Relaxed structures: W3MoSe4Te4

One point defect at a time was put into W3MoSe4Te4: W-on-Te antisite (site 1 of 4); Te vacancy (site 4 of 4). The perfect cell has 36 atoms. Its lattice was held, and the atoms relaxed.

A neutral W-on-Te antisite (site 1 of 4) in W3MoSe4Te4 (P3m1), 36-atom cell, spin-polarized, relaxed in rev-vdW-DF2 (VASP):
{"group": "P31m", "cell": {"a": 5.917, "c": 27.206}, "sites": [["Mo", "1a", 0, 0, 0.6349], ["Mo", "2b", "1/3", "2/3", 0.634], ["Se", "1a", 0, 0, 0.8098], ["Se", "2b", "1/3", "2/3", 0.8099], ["Se", "3c", 0, 0.333, 0.0612], ["Se", "3c", 0, 0.3341, 0.1824], ["Se", "3c", 0, 0.3345, 0.6941], ["Te", "1a", 0, 0, 0.3003], ["Te", "1a", 0, 0, 0.9391], ["Te", "2b", "1/3", "2/3", 0.3057], ["Te", "2b", "1/3", "2/3", 0.4439], ["Te", "2b", "1/3", "2/3", 0.9391], ["Te", "3c", 0, 0.33, 0.5653], ["W", "1a", 0, 0, 0.1219], ["W", "1a", 0, 0, 0.4382], ["W", "2b", "1/3", "2/3", 0.1217], ["W", "3c", 0, 0.3074, 0.3761], ["W", "3c", 0, 0.3332, 0.8699]]}

A neutral Te vacancy (site 4 of 4) in W3MoSe4Te4 (P3m1), 36-atom cell, relaxed in rev-vdW-DF2 (VASP):
{"group": "P31m", "cell": {"a": 5.917, "c": 27.206}, "sites": [["Mo", "3c", 0, 0.6708, 0.6358], ["Se", "1a", 0, 0, 0.0613], ["Se", "1a", 0, 0, 0.1824], ["Se", "1a", 0, 0, 0.6946], ["Se", "2b", "1/3", "2/3", 0.0613], ["Se", "2b", "1/3", "2/3", 0.1824], ["Se", "2b", "1/3", "2/3", 0.6951], ["Se", "3c", 0, 0.6668, 0.8102], ["Te", "2b", "1/3", "2/3", 0.5666], ["Te", "3c", 0, 0.6663, 0.3039], ["Te", "3c", 0, 0.6666, 0.9394], ["Te", "3c", 0, 0.6677, 0.4415], ["W", "1a", 0, 0, 0.3724], ["W", "1a", 0, 0, 0.8703], ["W", "2b", "1/3", "2/3", 0.3728], ["W", "2b", "1/3", "2/3", 0.8702], ["W", "3c", 0, 0.6667, 0.1218]]}
